Relaxed structures: Y3NiIn3Si2

One point defect at a time was put into Y3NiIn3Si2: Ni-on-In antisite; Y interstitial. The perfect cell has 27 atoms. Its lattice was held, and the atoms relaxed.

A neutral Ni-on-In antisite in Y3NiIn3Si2 (P31m), 27-atom cell, relaxed in r2SCAN:
27
Lattice="7.2001 0 4.2241 -3.6 6.2354 4.2241 -3.6 -6.2354 4.2241" pbc="T T T"
In -0.909 -1.299 2.103
In 1.58 0.138 2.103
Ni -1.028 1.78 2.112
Y -2.176 -3.71 4.21
Y 1.446 -2.504 4.211
Y -2.877 0.01 4.237
Y 4.301 0.03 4.21
Y 1.43 2.497 4.237
Y -2.117 3.666 4.235
Ni 0.025 -0.044 4.283
Si -0.013 -4.161 6.329
Si -3.656 -2.289 6.344
Si 3.61 -2.069 6.329
In -0.866 1.5 6.344
Si 3.81 2.021 6.344
Si -3.61 2.098 6.349
Si -0.012 4.175 6.349
In -0.902 -1.544 6.356
In 1.788 0.009 6.356
Ni 0.004 -0.006 8.445
Y 1.505 -2.607 8.453
Y -2.952 -0.035 8.45
Y 1.506 2.539 8.45
In -0.852 -1.576 10.541
In 1.791 -0.051 10.541
In -0.85 1.472 10.543
Ni 0.023 -0.04 12.61

A neutral Ni-on-In antisite in Y3NiIn3Si2 (P31m), 27-atom cell, relaxed in PBEsol:
27
Lattice="7.1272 0 4.1789 -3.5636 6.1724 4.1789 -3.5636 -6.1724 4.1789" pbc="T T T"
In -0.904 -1.305 2.082
In 1.582 0.13 2.082
Ni -0.988 1.712 2.093
Y -2.151 -3.668 4.165
Y 1.43 -2.477 4.168
Y -2.857 0.008 4.194
Ni 0.015 -0.025 4.233
Y 4.252 0.028 4.165
Y 1.422 2.478 4.194
Y -2.096 3.63 4.191
Si -0.01 -4.116 6.259
Si -3.62 -2.278 6.277
Si 3.57 -2.049 6.259
In -0.9 -1.528 6.287
In 1.773 0.015 6.287
In -0.865 1.499 6.28
Si 3.783 1.996 6.277
Si -3.577 2.086 6.28
Si -0.018 4.14 6.28
Y 1.491 -2.582 8.36
Y -2.927 -0.031 8.357
Ni 0.004 -0.007 8.355
Y 1.49 2.52 8.357
In -0.842 -1.566 10.429
In 1.777 -0.053 10.429
In -0.848 1.469 10.426
Ni 0.014 -0.025 12.481

A neutral Y interstitial in Y3NiIn3Si2 (P31m), 27-atom cell, relaxed in r2SCAN:
28
Lattice="7.2001 0 4.2241 -3.6 6.2354 4.2241 -3.6 -6.2354 4.2241" pbc="T T T"
In -0.892 -1.421 1.968
In 1.677 0.062 1.968
In -0.798 1.384 3.351
Y -1.948 -3.628 4.016
Y 1.536 -2.662 4.049
Y 4.115 -0.127 4.016
Y -3.116 -0.082 4.094
Y 1.629 2.658 4.094
Ni 0.305 -0.528 4.226
Y -2.189 3.791 4.162
Si 0.011 -4.17 6.184
Si -3.712 -2.118 6.154
Si 3.606 -2.095 6.183
In -0.997 -1.501 6.16
In 1.798 0.113 6.161
Si -3.585 2.049 6.154
Si 3.69 2.156 6.155
Si 0.018 4.129 6.154
In -0.877 1.518 6.257
Y 1.278 -2.214 8.11
Y -2.977 -0.069 8.276
Ni -0.064 0.111 8.265
Y 1.548 2.544 8.276
In 2.566 -4.447 9.237
In -0.901 -1.496 10.412
In 1.746 0.033 10.411
Y -0.854 1.479 10.433
Ni 0.111 -0.19 12.485

A neutral Y interstitial in Y3NiIn3Si2 (P31m), 27-atom cell, relaxed in PBEsol:
28
Lattice="7.1272 0 4.1789 -3.5636 6.1724 4.1789 -3.5636 -6.1724 4.1789" pbc="T T T"
In -0.901 -1.396 1.951
In 1.659 0.083 1.951
In -0.835 1.447 3.252
Y -1.919 -3.589 3.972
Y 1.506 -2.609 4.01
Y 4.067 -0.132 3.972
Y -3.067 -0.101 4.076
Y 1.621 2.605 4.076
Ni 0.259 -0.448 4.184
Y -2.177 3.771 4.166
Si 0.024 -4.117 6.129
Si -3.68 -2.154 6.114
Si 3.554 -2.079 6.129
In -0.996 -1.499 6.108
In 1.796 0.113 6.107
Si -3.544 2.032 6.095
Si 3.705 2.11 6.115
Si 0.013 4.085 6.095
In -0.866 1.499 6.186
Y 1.265 -2.19 8.023
Y -2.956 -0.07 8.193
Ni -0.054 0.093 8.174
Y 1.538 2.525 8.193
In 2.549 -4.415 9.034
In -0.887 -1.502 10.302
In 1.745 0.017 10.302
Y -0.84 1.455 10.273
Ni 0.119 -0.207 12.333
